Computed properties of Fe2CoPt2Mn2Ni (C2/m)

Fe2CoPt2Mn2Ni was built from Fe2CoPt2Ni3 (C2/m; itself made from Ni3Fe by substitution) by replacing 66.7% of the Ni by Mn in an ordered pattern.

Method
The DFT code relaxed the cell in PBE, with the DFT code's soft PAW datasets, plane waves to 420 eV, Gaussian smearing of 0.1 eV. That geometry also served for r2SCAN. A copy was also relaxed with the machine-learned potential MACE-MPA-0.

Computing times, on virtual CPUs of a shared Intel Xeon (Granite Rapids) server
Method | k-points | One run
PBE | 9×9×9 | 74 s on 16 CPUs
r2SCAN | 9×9×9 | 2 min on 8 CPUs
MACE-MPA-0 | n/a | under 1 s on 1 CPU
One run is the wall time to compute the 8-atom cell from scratch, at fixed geometry with those k-points, plus any analysis of its bands, orbitals and charges, which differs between methods.

The density of states is a broadened average over interpolated bands, and can be 20% or more from the value at the Fermi level itself. The formation energy's elemental references include antiferromagnetic fcc Mn. The spins were started parallel, and another order may lie lower.

Properties
Formation energy (eV/atom): PBE gives −0.021, MACE-MPA-0 gives −0.069
Spin moment per atom (μB): PBE gives 1.93, r2SCAN gives 2.15
Volume per atom (Å³): PBE gives 13.22, MACE-MPA-0 gives 13.05
Bulk modulus (GPa): MACE-MPA-0 gives 173
Density of states within 0.4 eV of E_F (states/eV per atom): PBE gives 1.12, r2SCAN gives 0.66

It has no band gap in PBE.

Stability
At 0 K, MACE-MPA-0 finds no imaginary vibration in a supercell of 64 atoms. Its PBE energy of mixing from Fe2CoPt2Ni3 and Fe2CoPt2Mn3 in the C2/m structure is −14 meV/atom.

Structure
data_Fe2CoPt2Mn2Ni
_symmetry_space_group_name_H-M 'C2/m'
_symmetry_Int_Tables_number 12
_cell_length_a 9.114
_cell_length_b 5.367
_cell_length_c 5.234
_cell_angle_alpha 90
_cell_angle_beta 124.32
_cell_angle_gamma 90
loop_
_atom_site_label
_atom_site_fract_x
_atom_site_fract_y
_atom_site_fract_z
Fe1 0 0 0
Fe2 0 0.5 0.5
Co1 0 0 0.5
Ni1 0 0.5 0
Mn1 0.25 0.25 0.5
Pt1 0.25 0.25 0